Relaxed structures: NbWMo2S8

Biaxial strain was applied to NbWMo2S8 in the (010) plane. Positive strain is tensile. Indices refer to the conventional cell of the ordered crystal (Imm2). On the hexagonal axes of the simpler crystal in which Nb and W aren't told apart, (010) is of the type {0001}. The atoms and the rest of the lattice relaxed, so that the only stress is the imposed one.

NbWMo2S8 (Imm2), relaxed in r2SCAN+D3(BJ) (our DFT code):
{"group": "Imm2", "cell": {"a": 3.212, "b": 24.436, "c": 5.571}, "sites": [["Mo", "4d", 0, 0.25, 0.3333], ["Nb", "2b", 0, 0.5, 0.672], ["S", "4d", 0, 0.0647, 0.3382], ["S", "4d", 0, 0.1871, 0.6665], ["S", "4d", 0, 0.3129, 0.6666], ["S", "4d", 0, 0.4369, 0.3284], ["W", "2a", 0, 0, 0.662]]}

NbWMo2S8 (Imm2), relaxed in vdW-DF (SIESTA):
{"group": "Imm2", "cell": {"a": 3.287, "b": 25.876, "c": 5.7}, "sites": [["Mo", "4d", 0, 0.25, 0.6664], ["Nb", "2b", 0, 0.5, 0.3286], ["S", "4d", 0, 0.062, 0.6624], ["S", "4d", 0, 0.1894, 0.3331], ["S", "4d", 0, 0.3106, 0.3331], ["S", "4d", 0, 0.4393, 0.6717], ["W", "2a", 0, 0, 0.338]]}

NbWMo2S8 (Imm2), -0.5% biaxial strain in the (010) plane, relaxed in r2SCAN+D3(BJ) (our DFT code):
{"group": "Imm2", "cell": {"a": 3.196, "b": 24.473, "c": 5.543}, "sites": [["Mo", "4d", 0, 0.25, 0.6667], ["Nb", "2b", 0, 0.5, 0.328], ["S", "4d", 0, 0.0649, 0.662], ["S", "4d", 0, 0.187, 0.3335], ["S", "4d", 0, 0.313, 0.3334], ["S", "4d", 0, 0.4368, 0.6714], ["W", "2a", 0, 0, 0.338]]}

NbWMo2S8 (Imm2), -0.5% biaxial strain in the (010) plane, relaxed in PBE+D3(BJ) (our DFT code):
{"group": "Imm2", "cell": {"a": 3.175, "b": 23.952, "c": 5.506}, "sites": [["Mo", "4d", 0, 0.25, 0.6666], ["Nb", "2b", 0, 0.5, 0.3293], ["S", "4d", 0, 0.0668, 0.6624], ["S", "4d", 0, 0.1851, 0.3335], ["S", "4d", 0, 0.3149, 0.3332], ["S", "4d", 0, 0.4347, 0.6711], ["W", "2a", 0, 0, 0.337]]}

NbWMo2S8 (Imm2), -0.5% biaxial strain in the (010) plane, relaxed in vdW-DF (SIESTA):
{"group": "Imm2", "cell": {"a": 3.271, "b": 25.92, "c": 5.671}, "sites": [["Mo", "4d", 0, 0.25, 0.6668], ["Nb", "2b", 0, 0.5, 0.3281], ["S", "4d", 0, 0.0622, 0.6622], ["S", "4d", 0, 0.1893, 0.3335], ["S", "4d", 0, 0.3107, 0.3335], ["S", "4d", 0, 0.4392, 0.6711], ["W", "2a", 0, 0, 0.3377]]}

NbWMo2S8 (Imm2), +0.5% biaxial strain in the (010) plane, relaxed in r2SCAN+D3(BJ) (our DFT code):
{"group": "Imm2", "cell": {"a": 3.228, "b": 24.399, "c": 5.598}, "sites": [["Mo", "4d", 0, 0.25, 0.6668], ["Nb", "2b", 0, 0.5, 0.328], ["S", "4d", 0, 0.0646, 0.6615], ["S", "4d", 0, 0.1872, 0.3336], ["S", "4d", 0, 0.3128, 0.3335], ["S", "4d", 0, 0.4371, 0.6716], ["W", "2a", 0, 0, 0.3378]]}

NbWMo2S8 (Imm2), +0.5% biaxial strain in the (010) plane, relaxed in PBE+D3(BJ) (our DFT code):
{"group": "Imm2", "cell": {"a": 3.207, "b": 23.89, "c": 5.562}, "sites": [["Mo", "4d", 0, 0.25, 0.6667], ["Nb", "2b", 0, 0.5, 0.3292], ["S", "4d", 0, 0.0665, 0.662], ["S", "4d", 0, 0.1854, 0.3335], ["S", "4d", 0, 0.3146, 0.3333], ["S", "4d", 0, 0.435, 0.6714], ["W", "2a", 0, 0, 0.337]]}

NbWMo2S8 (Imm2), +0.5% biaxial strain in the (010) plane, relaxed in vdW-DF (SIESTA):
{"group": "Imm2", "cell": {"a": 3.304, "b": 25.821, "c": 5.728}, "sites": [["Mo", "4d", 0, 0.25, 0.6663], ["Nb", "2b", 0, 0.5, 0.3287], ["S", "4d", 0, 0.0619, 0.6623], ["S", "4d", 0, 0.1895, 0.333], ["S", "4d", 0, 0.3105, 0.3331], ["S", "4d", 0, 0.4394, 0.672], ["W", "2a", 0, 0, 0.3379]]}

NbWMo2S8 (Imm2), +1% biaxial strain in the (010) plane, relaxed in r2SCAN+D3(BJ) (our DFT code):
{"group": "Imm2", "cell": {"a": 3.244, "b": 24.363, "c": 5.626}, "sites": [["Mo", "4d", 0, 0.25, 0.6669], ["Nb", "2b", 0, 0.5, 0.328], ["S", "4d", 0, 0.0644, 0.6613], ["S", "4d", 0, 0.1873, 0.3336], ["S", "4d", 0, 0.3127, 0.3335], ["S", "4d", 0, 0.4372, 0.6718], ["W", "2a", 0, 0, 0.3377]]}

NbWMo2S8 (Imm2), +1% biaxial strain in the (010) plane, relaxed in PBE+D3(BJ) (our DFT code):
{"group": "Imm2", "cell": {"a": 3.223, "b": 23.859, "c": 5.589}, "sites": [["Mo", "4d", 0, 0.25, 0.6667], ["Nb", "2b", 0, 0.5, 0.3292], ["S", "4d", 0, 0.0663, 0.6618], ["S", "4d", 0, 0.1855, 0.3335], ["S", "4d", 0, 0.3145, 0.3333], ["S", "4d", 0, 0.4352, 0.6715], ["W", "2a", 0, 0, 0.337]]}

NbWMo2S8 (Imm2), +1% biaxial strain in the (010) plane, relaxed in vdW-DF (SIESTA):
{"group": "Imm2", "cell": {"a": 3.32, "b": 25.774, "c": 5.757}, "sites": [["Mo", "4d", 0, 0.25, 0.6665], ["Nb", "2b", 0, 0.5, 0.3287], ["S", "4d", 0, 0.0618, 0.6619], ["S", "4d", 0, 0.1895, 0.3332], ["S", "4d", 0, 0.3105, 0.3332], ["S", "4d", 0, 0.4395, 0.672], ["W", "2a", 0, 0, 0.3376]]}

NbWMo2S8 (Imm2), +1% biaxial strain in the (010) plane, other dimensions held, relaxed in r2SCAN+D3(BJ) (our DFT code):
{"group": "Imm2", "cell": {"a": 3.244, "b": 24.438, "c": 5.626}, "sites": [["Mo", "4d", 0, 0.25, 0.6669], ["Nb", "2b", 0, 0.5, 0.328], ["S", "4d", 0, 0.0642, 0.6613], ["S", "4d", 0, 0.1875, 0.3336], ["S", "4d", 0, 0.3125, 0.3335], ["S", "4d", 0, 0.4374, 0.6718], ["W", "2a", 0, 0, 0.3377]]}

NbWMo2S8 (Imm2), +1% biaxial strain in the (010) plane, other dimensions held, relaxed in PBE+D3(BJ) (our DFT code):
{"group": "Imm2", "cell": {"a": 3.223, "b": 23.921, "c": 5.589}, "sites": [["Mo", "4d", 0, 0.25, 0.6667], ["Nb", "2b", 0, 0.5, 0.3292], ["S", "4d", 0, 0.0661, 0.6618], ["S", "4d", 0, 0.1857, 0.3335], ["S", "4d", 0, 0.3143, 0.3333], ["S", "4d", 0, 0.4353, 0.6715], ["W", "2a", 0, 0, 0.337]]}

NbWMo2S8 (Imm2), +1% biaxial strain in the (010) plane, other dimensions held, relaxed in vdW-DF (SIESTA):
{"group": "Imm2", "cell": {"a": 3.32, "b": 25.877, "c": 5.757}, "sites": [["Mo", "4d", 0, 0.25, 0.6666], ["Nb", "2b", 0, 0.5, 0.3285], ["S", "4d", 0, 0.0616, 0.6618], ["S", "4d", 0, 0.1898, 0.3333], ["S", "4d", 0, 0.3103, 0.3334], ["S", "4d", 0, 0.4397, 0.6718], ["W", "2a", 0, 0, 0.3376]]}
